Crystal record: ZrSi3C2Ge2 (P3m1)

This crystal was derived from SnSi3C2Ge2 (P3m1; itself made from SiC by substitution) by replacing Sn by Zr.

Method
VASP relaxed the cell in rVV10, with PBE PAW potentials (C, Si, Ge_d, Zr_sv), a 520 eV cutoff, Gaussian smearing of 0.1 eV.

Computing times, on virtual CPUs of a shared Intel Xeon (Granite Rapids) server
Method | k-points | One run
rVV10 (VASP) | 14×14×3 | 3.7 min on 12 CPUs
One run is the wall time to compute the 8-atom cell from scratch, at fixed geometry with those k-points, plus any analysis of its bands, orbitals and charges, which differs between methods.

A machine-learned potential finds that this structure, once disturbed, distorts and gains at least 84 meV per atom. The density of states is a broadened average over interpolated bands, and can be 20% or more from the value at the Fermi level itself. The formation energy's elemental references include diamond-cubic C. The geometry comes from the rVV10 functional, which tends to make lattice constants too large, by up to about 3%.

Structure
The crystal is trigonal (P3m1). Its primitive cell in extended XYZ format, in Å:
8
Lattice="3.2483 0 0 -1.6241 2.8131 0 0 0 13.7279" pbc="T T T"
C 0 1.875 3.678
C 0 0 6.161
Si 1.624 0.938 13.019
Si 0 1.875 5.699
Si 0 0 3.177
Ge 1.624 0.938 10.635
Ge 0 0 0.696
Zr 0 0 8.442

Properties
Method | Formation energy (eV/atom) | Volume per atom (Å³) | Density of states at E_F (states/eV per atom)
rVV10 | 0.166 | 15.68 | 0.32

It has no band gap in rVV10, and the states at the Fermi level are mainly Zr d and Ge p.

Stability
In rVV10 it is unstable against its elements.